Relaxed structures: HgZnSTe

One point defect at a time was put into HgZnSTe: Zn vacancy (site 1 of 3); Te vacancy (site 3 of 3). The perfect cell has 36 atoms. Its lattice was held, and the atoms relaxed.

HgZnSTe (P3m1), relaxed in r2SCAN (VASP):
{"group": "P3m1", "cell": {"a": 4.243, "c": 21.041}, "sites": [["Hg", "1b", "1/3", "2/3", 0.0088], ["Hg", "1c", "2/3", "1/3", 0.1708], ["Hg", "1c", "2/3", "1/3", 0.8495], ["S", "1b", "1/3", "2/3", 0.1308], ["S", "1c", "2/3", "1/3", 0.2938], ["S", "1c", "2/3", "1/3", 0.969], ["Te", "1b", "1/3", "2/3", 0.4478], ["Te", "1b", "1/3", "2/3", 0.7871], ["Te", "1c", "2/3", "1/3", 0.6178], ["Zn", "1b", "1/3", "2/3", 0.3213], ["Zn", "1b", "1/3", "2/3", 0.6616], ["Zn", "1c", "2/3", "1/3", 0.4918]]}

HgZnSTe (P3m1), relaxed in PBEsol (VASP):
{"group": "P3m1", "cell": {"a": 4.209, "c": 20.881}, "sites": [["Hg", "1b", "1/3", "2/3", 0.1502], ["Hg", "1b", "1/3", "2/3", 0.8293], ["Hg", "1c", "2/3", "1/3", 0.9912], ["S", "1b", "1/3", "2/3", 0.0308], ["S", "1b", "1/3", "2/3", 0.7063], ["S", "1c", "2/3", "1/3", 0.8692], ["Te", "1b", "1/3", "2/3", 0.3823], ["Te", "1c", "2/3", "1/3", 0.2127], ["Te", "1c", "2/3", "1/3", 0.5525], ["Zn", "1b", "1/3", "2/3", 0.5082], ["Zn", "1c", "2/3", "1/3", 0.3382], ["Zn", "1c", "2/3", "1/3", 0.6792]]}

A neutral Zn vacancy (site 1 of 3) in HgZnSTe (P3m1), 36-atom cell, relaxed in r2SCAN (VASP):
{"group": "P31m", "cell": {"a": 7.348, "c": 21.041}, "sites": [["Hg", "1a", 0, 0, 0.9843], ["Hg", "2b", "1/3", "2/3", 0.987], ["Hg", "3c", 0, 0.6655, 0.1489], ["Hg", "3c", 0, 0.6661, 0.8212], ["S", "1a", 0, 0, 0.8655], ["S", "2b", "1/3", "2/3", 0.8692], ["S", "3c", 0, 0.6187, 0.7052], ["S", "3c", 0, 0.668, 0.0314], ["Te", "1a", 0, 0, 0.213], ["Te", "1a", 0, 0, 0.5663], ["Te", "2b", "1/3", "2/3", 0.2146], ["Te", "2b", "1/3", "2/3", 0.5521], ["Te", "3c", 0, 0.6694, 0.3841], ["Zn", "1a", 0, 0, 0.3385], ["Zn", "2b", "1/3", "2/3", 0.3415], ["Zn", "2b", "1/3", "2/3", 0.683], ["Zn", "3c", 0, 0.6807, 0.512]]}

A neutral Zn vacancy (site 1 of 3) in HgZnSTe (P3m1), 36-atom cell, relaxed in PBEsol (VASP):
{"group": "P31m", "cell": {"a": 7.29, "c": 20.881}, "sites": [["Hg", "1a", 0, 0, 0.984], ["Hg", "2b", "1/3", "2/3", 0.9873], ["Hg", "3c", 0, 0.6647, 0.8213], ["Hg", "3c", 0, 0.6661, 0.1487], ["S", "1a", 0, 0, 0.8648], ["S", "2b", "1/3", "2/3", 0.8687], ["S", "3c", 0, 0.6239, 0.7044], ["S", "3c", 0, 0.6682, 0.0308], ["Te", "1a", 0, 0, 0.2133], ["Te", "1a", 0, 0, 0.5699], ["Te", "2b", "1/3", "2/3", 0.2143], ["Te", "2b", "1/3", "2/3", 0.5523], ["Te", "3c", 0, 0.6691, 0.3847], ["Zn", "1a", 0, 0, 0.3389], ["Zn", "2b", "1/3", "2/3", 0.3411], ["Zn", "2b", "1/3", "2/3", 0.6828], ["Zn", "3c", 0, 0.6834, 0.5125]]}

A neutral Te vacancy (site 3 of 3) in HgZnSTe (P3m1), 36-atom cell, relaxed in r2SCAN (VASP):
{"group": "P31m", "cell": {"a": 7.348, "c": 21.041}, "sites": [["Hg", "1a", 0, 0, 0.9829], ["Hg", "2b", "1/3", "2/3", 0.0037], ["Hg", "3c", 0, 0.6555, 0.8319], ["Hg", "3c", 0, 0.7667, 0.1609], ["S", "1a", 0, 0, 0.8626], ["S", "2b", "1/3", "2/3", 0.8744], ["S", "3c", 0, 0.6654, 0.7058], ["S", "3c", 0, 0.6777, 0.0348], ["Te", "1a", 0, 0, 0.5489], ["Te", "2b", "1/3", "2/3", 0.1993], ["Te", "2b", "1/3", "2/3", 0.5498], ["Te", "3c", 0, 0.6552, 0.3763], ["Zn", "1a", 0, 0, 0.3608], ["Zn", "1a", 0, 0, 0.6798], ["Zn", "2b", "1/3", "2/3", 0.3231], ["Zn", "2b", "1/3", "2/3", 0.6784], ["Zn", "3c", 0, 0.6648, 0.5051]]}

A neutral Te vacancy (site 3 of 3) in HgZnSTe (P3m1), 36-atom cell, relaxed in PBEsol (VASP):
{"group": "P31m", "cell": {"a": 7.29, "c": 20.881}, "sites": [["Hg", "1a", 0, 0, 0.9843], ["Hg", "2b", "1/3", "2/3", 0.0027], ["Hg", "3c", 0, 0.6572, 0.8319], ["Hg", "3c", 0, 0.7661, 0.1605], ["S", "1a", 0, 0, 0.8636], ["S", "2b", "1/3", "2/3", 0.8747], ["S", "3c", 0, 0.6655, 0.7063], ["S", "3c", 0, 0.6771, 0.035], ["Te", "1a", 0, 0, 0.5487], ["Te", "2b", "1/3", "2/3", 0.1982], ["Te", "2b", "1/3", "2/3", 0.5504], ["Te", "3c", 0, 0.6533, 0.3764], ["Zn", "1a", 0, 0, 0.3617], ["Zn", "1a", 0, 0, 0.6793], ["Zn", "2b", "1/3", "2/3", 0.3224], ["Zn", "2b", "1/3", "2/3", 0.679], ["Zn", "3c", 0, 0.6638, 0.5047]]}
